Relaxed structures: Li2HPS4

In Li2HPS4, every P atom was replaced by As or Sb. Each began in the structure of Li2HPS4, and the atoms and the lattice relaxed within its symmetry.

Li2HPS4 (P1), relaxed in HSE06 (VASP):
8
Lattice="5.3849 0.0244 -0.0012 -0.1976 -0.0086 -5.4891 -2.5291 5.166 2.7029" pbc="T T T"
S 1.434 1.289 -4.182
Li -0.237 2.5 -2.803
S 3.741 1.278 -1.214
S 1.525 3.616 -1.212
H 0.802 4.243 -0.262
Li 0.042 0.054 -0.012
P 2.758 2.433 0.101
S -1.463 3.739 1.066

Li2HPS4 (P1), relaxed in r2SCAN (VASP):
8
Lattice="5.4031 0.0298 -0.0019 -0.1976 -0.0063 -5.4761 -2.5324 5.0812 2.6945" pbc="T T T"
S 1.45 1.247 -4.161
Li -0.222 2.47 -2.781
S 3.745 1.23 -1.231
S 1.517 3.582 -1.218
H 0.805 4.216 -0.26
Li 0.039 0.049 -0.004
P 2.771 2.385 0.097
S -1.455 3.688 1.05

Li2HPS4 (P1), relaxed in GAM (VASP):
8
Lattice="5.4466 0.0253 0.0042 -0.2054 -0.004 -5.5654 -2.5547 5.2211 2.7333" pbc="T T T"
S 1.446 1.337 -4.272
Li -0.252 2.528 -2.847
S 3.769 1.32 -1.205
S 1.565 3.643 -1.206
H 0.843 4.272 -0.266
Li 0.042 0.058 -0.023
P 2.788 2.463 0.105
S -1.506 3.754 1.07

Li2HAsS4 (P1), relaxed in PBEsol (VASP):
8
Lattice="5.3049 -0.0226 0.0065 -0.2023 -0.0284 -5.5287 -2.5317 5.1676 2.7392" pbc="T T T"
S 1.405 1.146 -4.064
Li -0.203 2.492 -2.821
S 3.731 1.143 -1.307
S 1.373 3.691 -1.242
H 0.473 4.074 -0.25
Li 0.08 0.086 -0.004
As 2.726 2.409 0.11
S -1.286 3.888 1.088

Li2HAsS4 (P1), relaxed in r2SCAN (VASP):
8
Lattice="5.449 0.0141 0.0048 -0.2063 -0.0015 -5.5109 -2.5647 5.2519 2.7039" pbc="T T T"
S 1.391 1.234 -4.111
Li -0.235 2.566 -2.802
S 3.839 1.215 -1.284
S 1.474 3.741 -1.285
H 0.763 4.338 -0.303
Li 0.043 0.05 -0.008
As 2.792 2.449 0.113
S -1.405 3.865 1.112

Li2HAsS4 (P1), relaxed in GAM (VASP):
8
Lattice="5.5192 0.0144 0.0085 -0.2126 0.0042 -5.6071 -2.5958 5.3921 2.7437" pbc="T T T"
S 1.393 1.332 -4.243
Li -0.242 2.619 -2.852
S 3.881 1.309 -1.264
S 1.53 3.816 -1.285
H 0.802 4.405 -0.322
Li 0.04 0.068 -0.026
As 2.829 2.529 0.118
S -1.466 3.92 1.142

Li2HSbS4 (P1), relaxed in PBEsol (VASP):
8
Lattice="5.4077 -0.0024 0.0141 -0.2139 -0.0192 -5.5381 -2.5571 5.4534 2.7313" pbc="T T T"
S 1.307 1.186 -4
Li -0.199 2.638 -2.802
S 3.901 1.185 -1.383
S 1.363 3.954 -1.337
H 0.517 4.382 -0.326
Li 0.079 0.084 -0.005
Sb 2.788 2.548 0.131
S -1.234 4.11 1.197

Li2HSbS4 (P1), relaxed in r2SCAN (VASP):
8
Lattice="5.5356 0.0273 -0.0073 -0.1976 -0.0038 -5.5622 -2.5976 5.5229 2.7366" pbc="T T T"
S 1.321 1.262 -4.083
Li -0.202 2.667 -2.8
S 4 1.257 -1.372
S 1.453 4 -1.381
H 0.725 4.575 -0.394
Li 0.059 0.057 -0.008
Sb 2.848 2.59 0.127
S -1.336 4.091 1.25

Li2HSbS4 (P1), relaxed in GAM (VASP):
8
Lattice="5.6275 0.0196 0.0039 -0.2124 0.012 -5.6678 -2.6434 5.626 2.7673" pbc="T T T"
S 1.321 1.359 -4.233
Li -0.229 2.731 -2.862
S 1.514 4.044 -1.381
S 4.052 1.334 -1.345
H 0.789 4.623 -0.409
Li 0.05 0.065 -0.029
Sb 2.894 2.636 0.131
S -1.422 4.115 1.264

Li2HAsS4 (P1), held on the lattice of Li2HPS4, relaxed in HSE06 (VASP):
8
Lattice="5.3852 0.0237 -0.0001 -0.1987 -0.009 -5.4892 -2.5294 5.1676 2.7028" pbc="T T T"
S 1.39 1.202 -4.084
Li -0.232 2.498 -2.791
S 3.8 1.188 -1.279
S 1.455 3.681 -1.277
H 0.738 4.292 -0.309
Li 0.056 0.05 0.006
As 2.76 2.426 0.109
S -1.37 3.819 1.109

Li2HAsS4 (P1), held on the lattice of Li2HPS4, relaxed in PBEsol (VASP):
8
Lattice="5.3148 0 0.0002 -0.1963 -0.0144 -5.4767 -2.5175 4.9728 2.7026" pbc="T T T"
S 1.447 1.087 -4.02
Li -0.175 2.415 -2.802
S 3.75 1.082 -1.338
S 1.37 3.61 -1.233
H 0.451 3.942 -0.23
Li 0.08 0.091 0.007
As 2.74 2.333 0.083
S -1.257 3.774 1.06

Li2HAsS4 (P1), held on the lattice of Li2HPS4, relaxed in r2SCAN (VASP):
8
Lattice="5.4053 0.0314 0.0012 -0.2008 -0.0064 -5.4753 -2.5304 5.0806 2.6926" pbc="T T T"
S 1.406 1.155 -4.058
Li -0.224 2.474 -2.778
S 3.81 1.144 -1.297
S 1.45 3.644 -1.28
H 0.752 4.257 -0.298
Li 0.047 0.053 0.008
As 2.775 2.376 0.108
S -1.36 3.766 1.094

Li2HAsS4 (P1), held on the lattice of Li2HPS4, relaxed in GAM (VASP):
8
Lattice="5.4484 0.024 0.0063 -0.2076 -0.0023 -5.5646 -2.5558 5.2211 2.7304" pbc="T T T"
S 1.396 1.248 -4.178
Li -0.236 2.532 -2.826
S 3.833 1.229 -1.273
S 1.49 3.715 -1.277
H 0.774 4.322 -0.317
Li 0.048 0.052 -0.007
As 2.796 2.449 0.115
S -1.413 3.827 1.119
